Relaxed structures: YInN2

A uniaxial stress strained YInN2 along [100]. Positive strain is tensile. Indices refer to the conventional cell of the ordered crystal (C2/m). On the cubic axes of the simpler crystal in which Y and In aren't told apart, [100] is of the type <552>. The atoms and the rest of the lattice relaxed, so that the only stress is the imposed one.

YInN2 (C2/m), -2% uniaxial strain along [100], relaxed in PBEsol (VASP):
{"group": "C2/m", "cell": {"a": 17.096, "b": 3.388, "c": 5.825, "beta": 108.12}, "sites": [["In", "2d", 0, 0.5, 0.5], ["In", "4i", 0.1673, 0.5, 0.3281], ["N", "4i", 0.0834, 0.5, 0.9097], ["N", "4i", 0.0835, 0, 0.4138], ["N", "4i", 0.248, 0, 0.2517], ["Y", "2a", 0, 0, 0], ["Y", "4i", 0.1662, 0, 0.8183]]}

YInN2 (C2/m), -1% uniaxial strain along [100], relaxed in PBEsol (VASP):
{"group": "C2/m", "cell": {"a": 17.27, "b": 3.383, "c": 5.812, "beta": 108.34}, "sites": [["In", "2d", 0, 0.5, 0.5], ["In", "4i", 0.1675, 0.5, 0.3286], ["N", "4i", 0.0834, 0, 0.414], ["N", "4i", 0.0834, 0.5, 0.9104], ["N", "4i", 0.2483, 0, 0.252], ["Y", "2a", 0, 0, 0], ["Y", "4i", 0.1661, 0, 0.8193]]}

YInN2 (C2/m), +1% uniaxial strain along [100], relaxed in PBEsol (VASP):
{"group": "C2/m", "cell": {"a": 17.619, "b": 3.375, "c": 5.79, "beta": 108.9}, "sites": [["In", "2d", 0, 0.5, 0.5], ["In", "4i", 0.1679, 0.5, 0.3298], ["N", "4i", 0.0831, 0, 0.415], ["N", "4i", 0.0837, 0.5, 0.9129], ["N", "4i", 0.249, 0, 0.2529], ["Y", "2a", 0, 0, 0], ["Y", "4i", 0.1657, 0, 0.8216]]}

YInN2 (C2/m), +2% uniaxial strain along [100], relaxed in PBEsol (VASP):
{"group": "C2/m", "cell": {"a": 17.737, "b": 3.372, "c": 5.78, "beta": 108.72}, "sites": [["In", "2d", 0, 0.5, 0.5], ["In", "4i", 0.1681, 0.5, 0.0059], ["N", "4i", 0.0826, 0, 0.7492], ["N", "4i", 0.0841, 0.5, 0.253], ["N", "4i", 0.2496, 0, 0.2454], ["Y", "2a", 0, 0, 0], ["Y", "4i", 0.1655, 0, 0.5082]]}

YInN2 (C2/m), +2% uniaxial strain along [100], other dimensions held, relaxed in PBEsol (VASP):
{"group": "C2/m", "cell": {"a": 17.793, "b": 3.378, "c": 5.812, "beta": 108.95}, "sites": [["In", "2d", 0, 0.5, 0.5], ["In", "4i", 0.1682, 0.5, 0.33], ["N", "4i", 0.083, 0, 0.4153], ["N", "4i", 0.0838, 0.5, 0.9133], ["N", "4i", 0.2492, 0, 0.2529], ["Y", "2a", 0, 0, 0], ["Y", "4i", 0.1655, 0, 0.8217]]}
